Relaxed structures: Sr3CaBr8

A uniaxial stress strained Sr3CaBr8 along [001]. Positive strain is tensile. The atoms and the rest of the lattice relaxed, so that the only stress is the imposed one.

Sr3CaBr8 (I4/mmm), relaxed in r2SCAN+rVV10 (our DFT code):
{"group": "I4/mmm", "cell": {"a": 7.288, "c": 14.571}, "sites": [["Br", "16m", 0.2459, 0.2459, 0.3769], ["Ca", "2b", 0, 0, 0.5], ["Sr", "2a", 0, 0, 0], ["Sr", "4d", 0, 0.5, 0.25]]}

Sr3CaBr8 (I4/mmm), relaxed in WC (SIESTA):
{"group": "I4/mmm", "cell": {"a": 7.214, "c": 14.423}, "sites": [["Br", "16m", 0.2458, 0.2458, 0.3769], ["Ca", "2b", 0, 0, 0.5], ["Sr", "2a", 0, 0, 0], ["Sr", "4d", 0, 0.5, 0.25]]}

Sr3CaBr8 (I4/mmm), -1.5% uniaxial strain along [001], relaxed in HSE06 (our DFT code):
{"group": "I4/mmm", "cell": {"a": 7.369, "c": 14.475}, "sites": [["Br", "16m", 0.2458, 0.2458, 0.3767], ["Ca", "2b", 0, 0, 0.5], ["Sr", "2a", 0, 0, 0], ["Sr", "4d", 0, 0.5, 0.25]]}

Sr3CaBr8 (I4/mmm), -1.5% uniaxial strain along [001], relaxed in PBEsol (our DFT code):
{"group": "I4/mmm", "cell": {"a": 7.261, "c": 14.258}, "sites": [["Br", "16m", 0.2457, 0.2457, 0.3768], ["Ca", "2b", 0, 0, 0.5], ["Sr", "2a", 0, 0, 0], ["Sr", "4d", 0, 0.5, 0.25]]}

Sr3CaBr8 (I4/mmm), -1.5% uniaxial strain along [001], relaxed in r2SCAN (our DFT code):
{"group": "I4/mmm", "cell": {"a": 7.358, "c": 14.453}, "sites": [["Br", "16m", 0.2458, 0.2458, 0.3768], ["Ca", "2b", 0, 0, 0.5], ["Sr", "2a", 0, 0, 0], ["Sr", "4d", 0, 0.5, 0.25]]}

Sr3CaBr8 (I4/mmm), -1.5% uniaxial strain along [001], relaxed in r2SCAN+rVV10 (our DFT code):
{"group": "I4/mmm", "cell": {"a": 7.308, "c": 14.353}, "sites": [["Br", "16m", 0.2458, 0.2458, 0.3768], ["Ca", "2b", 0, 0, 0.5], ["Sr", "2a", 0, 0, 0], ["Sr", "4d", 0, 0.5, 0.25]]}

Sr3CaBr8 (I4/mmm), +1.5% uniaxial strain along [001], relaxed in HSE06 (our DFT code):
{"group": "I4/mmm", "cell": {"a": 7.331, "c": 14.915}, "sites": [["Br", "16m", 0.2462, 0.2462, 0.3769], ["Ca", "2b", 0, 0, 0.5], ["Sr", "2a", 0, 0, 0], ["Sr", "4d", 0, 0.5, 0.25]]}

Sr3CaBr8 (I4/mmm), +1.5% uniaxial strain along [001], relaxed in PBEsol (our DFT code):
{"group": "I4/mmm", "cell": {"a": 7.22, "c": 14.692}, "sites": [["Br", "16m", 0.246, 0.246, 0.377], ["Ca", "2b", 0, 0, 0.5], ["Sr", "2a", 0, 0, 0], ["Sr", "4d", 0, 0.5, 0.25]]}

Sr3CaBr8 (I4/mmm), +1.5% uniaxial strain along [001], relaxed in r2SCAN (our DFT code):
{"group": "I4/mmm", "cell": {"a": 7.321, "c": 14.893}, "sites": [["Br", "16m", 0.2461, 0.2461, 0.377], ["Ca", "2b", 0, 0, 0.5], ["Sr", "2a", 0, 0, 0], ["Sr", "4d", 0, 0.5, 0.25]]}

Sr3CaBr8 (I4/mmm), +1.5% uniaxial strain along [001], relaxed in r2SCAN+rVV10 (our DFT code):
{"group": "I4/mmm", "cell": {"a": 7.269, "c": 14.79}, "sites": [["Br", "16m", 0.2461, 0.2461, 0.377], ["Ca", "2b", 0, 0, 0.5], ["Sr", "2a", 0, 0, 0], ["Sr", "4d", 0, 0.5, 0.25]]}

Sr3CaBr8 (I4/mmm), +3% uniaxial strain along [001], relaxed in HSE06 (our DFT code):
{"group": "I4/mmm", "cell": {"a": 7.314, "c": 15.136}, "sites": [["Br", "16m", 0.2463, 0.2463, 0.377], ["Ca", "2b", 0, 0, 0.5], ["Sr", "2a", 0, 0, 0], ["Sr", "4d", 0, 0.5, 0.25]]}

Sr3CaBr8 (I4/mmm), +3% uniaxial strain along [001], relaxed in PBEsol (our DFT code):
{"group": "I4/mmm", "cell": {"a": 7.201, "c": 14.909}, "sites": [["Br", "16m", 0.2462, 0.2462, 0.3771], ["Ca", "2b", 0, 0, 0.5], ["Sr", "2a", 0, 0, 0], ["Sr", "4d", 0, 0.5, 0.25]]}

Sr3CaBr8 (I4/mmm), +3% uniaxial strain along [001], relaxed in r2SCAN (our DFT code):
{"group": "I4/mmm", "cell": {"a": 7.303, "c": 15.113}, "sites": [["Br", "16m", 0.2463, 0.2463, 0.3771], ["Ca", "2b", 0, 0, 0.5], ["Sr", "2a", 0, 0, 0], ["Sr", "4d", 0, 0.5, 0.25]]}

Sr3CaBr8 (I4/mmm), +3% uniaxial strain along [001], relaxed in r2SCAN+rVV10 (our DFT code):
{"group": "I4/mmm", "cell": {"a": 7.251, "c": 15.009}, "sites": [["Br", "16m", 0.2463, 0.2463, 0.3771], ["Ca", "2b", 0, 0, 0.5], ["Sr", "2a", 0, 0, 0], ["Sr", "4d", 0, 0.5, 0.25]]}

Sr3CaBr8 (I4/mmm), +3% uniaxial strain along [001], relaxed in WC (SIESTA):
{"group": "I4/mmm", "cell": {"a": 7.168, "c": 14.856}, "sites": [["Br", "16m", 0.2462, 0.2462, 0.3771], ["Ca", "2b", 0, 0, 0.5], ["Sr", "2a", 0, 0, 0], ["Sr", "4d", 0, 0.5, 0.25]]}

Sr3CaBr8 (I4/mmm), +3% uniaxial strain along [001], other dimensions held, relaxed in HSE06 (our DFT code):
{"group": "I4/mmm", "cell": {"a": 7.35, "c": 15.136}, "sites": [["Br", "16m", 0.2463, 0.2463, 0.377], ["Ca", "2b", 0, 0, 0.5], ["Sr", "2a", 0, 0, 0], ["Sr", "4d", 0, 0.5, 0.25]]}

Sr3CaBr8 (I4/mmm), +3% uniaxial strain along [001], other dimensions held, relaxed in PBEsol (our DFT code):
{"group": "I4/mmm", "cell": {"a": 7.24, "c": 14.909}, "sites": [["Br", "16m", 0.2461, 0.2461, 0.3771], ["Ca", "2b", 0, 0, 0.5], ["Sr", "2a", 0, 0, 0], ["Sr", "4d", 0, 0.5, 0.25]]}

Sr3CaBr8 (I4/mmm), +3% uniaxial strain along [001], other dimensions held, relaxed in r2SCAN (our DFT code):
{"group": "I4/mmm", "cell": {"a": 7.339, "c": 15.113}, "sites": [["Br", "16m", 0.2462, 0.2462, 0.377], ["Ca", "2b", 0, 0, 0.5], ["Sr", "2a", 0, 0, 0], ["Sr", "4d", 0, 0.5, 0.25]]}

Sr3CaBr8 (I4/mmm), +3% uniaxial strain along [001], other dimensions held, relaxed in r2SCAN+rVV10 (our DFT code):
{"group": "I4/mmm", "cell": {"a": 7.288, "c": 15.009}, "sites": [["Br", "16m", 0.2462, 0.2462, 0.377], ["Ca", "2b", 0, 0, 0.5], ["Sr", "2a", 0, 0, 0], ["Sr", "4d", 0, 0.5, 0.25]]}
